Crystal record: B5N4Sb (Imm2)

This crystal was modelled from B5N4As (Imm2; itself made from BN by substitution) by replacing As by Sb.

How was it computed?
The geometry is from r2SCAN (VASP, 520 eV cutoff) under symmetry constraints. Values from PBEsol (VASP) and the machine-learned potential PET-MAD-S 1.6 follow a separate relaxation.

Computing times, on virtual CPUs of a shared Intel Xeon server
Method | k-points | One run
r2SCAN (VASP) | 11×11×11 | 4.1 min on 2 CPUs
PBEsol (VASP) | 11×11×11 | 3.2 min on 1 CPU
TPSS (VASP) | 11×11×11 | 9.7 min on 1 CPU
HSE12s (VASP) | 6×6×6 | 29 min on 16 CPUs
HSE06 (VASP) | 6×6×6 | 27 min on 16 CPUs
PET-MAD-S 1.6 | n/a | under 1 s on 1 CPU
One run is the wall time to compute the 10-atom cell from scratch, at fixed geometry with those k-points, plus any analysis of its bands, orbitals and charges, which differs between methods.

A machine-learned potential finds that this structure, once disturbed, distorts and gains at least 298 meV per atom. The density of states is a broadened average over interpolated bands, and can be 20% or more from the value at the Fermi level itself.

What does the calculation predict?
Property | Method and value
Formation energy (eV/atom) | r2SCAN gives −0.312, PBEsol gives −0.383, PET-MAD-S 1.6 gives −0.340
Volume per atom (Å³) | r2SCAN gives 8.11, PBEsol gives 7.89, PET-MAD-S 1.6 gives 8.01
Density of states at E_F (states/eV per atom) | r2SCAN gives 0.15, PBEsol gives 0.19

It has no band gap in r2SCAN, and the states at the Fermi level are mainly N p and B p.

What is known of its stability?
At 0 K, PET-MAD-S 1.6 finds it unstable, with imaginary vibration at the zone centre (down to 487i cm⁻¹).

Where are the atoms?
The crystal is orthorhombic (Imm2). Its primitive cell in fractional coordinates:
a, b, c = 2.648, 3.825, 8.335 Å; α, β, γ = 76.74°, 99.14°, 90°
B 0.2073 0.8088 0.4145
B 0.7927 0.2233 0.5855
B 0.3602 0.6777 0.7204
B 0 0.8211 0
B 0.6398 0.3981 0.2796
N 0.7092 0.0481 0.4184
N 0.2908 0.4665 0.5816
N 0.8655 0.8828 0.731
N 0.1345 0.6138 0.269
Sb 0.5 0.3099 0